W2O3Br4 (C2/m)

This crystal was modelled from W2O3I4 (C2/m) by replacing I by Br.

The geometry is from r2SCAN+rVV10 (VASP, 520 eV cutoff) under symmetry constraints.

Computing times, on virtual CPUs of a shared Intel Xeon server
Method | k-points | One run
r2SCAN+rVV10 (VASP) | 3×3×3 | 5.5 min on 8 CPUs
r2SCAN+rVV10 (VASP, second run) | 3×3×3 | 11 min on 2 CPUs
TM (VASP) | 3×3×3 | 82 min on 2 CPUs
HSE06 (VASP) | 2×2×2 | 8 min on 16 CPUs
One run is the wall time to compute the 18-atom cell from scratch, at fixed geometry with those k-points, plus any analysis of its bands, orbitals and charges, which differs between methods.

The formation energy's elemental references include the Br2 molecule.

Property | r2SCAN+rVV10
Formation energy (eV/atom) | −1.497
Volume per atom (Å³) | 22.72

It has no band gap in r2SCAN+rVV10. The hybrid PBEsol0 in the program VASP has no result, as it ends with partly filled bands, in which exact exchange at long range can trap a run.

data_W2O3Br4
_symmetry_space_group_name_H-M 'C2/m'
_symmetry_Int_Tables_number 12
_cell_length_a 15.025
_cell_length_b 7.356
_cell_length_c 8.754
_cell_angle_alpha 90
_cell_angle_beta 122.29
_cell_angle_gamma 90
loop_
_atom_site_label
_atom_site_fract_x
_atom_site_fract_y
_atom_site_fract_z
O1 0.7312 0 0.0012
O2 0.378 0.2859 0.0031
Br1 0.0871 0 0.2724
Br2 0.5705 0 0.2225
Br3 0.3531 0.2468 0.3372
W1 0.25 0.25 0
W2 0 0.2082 0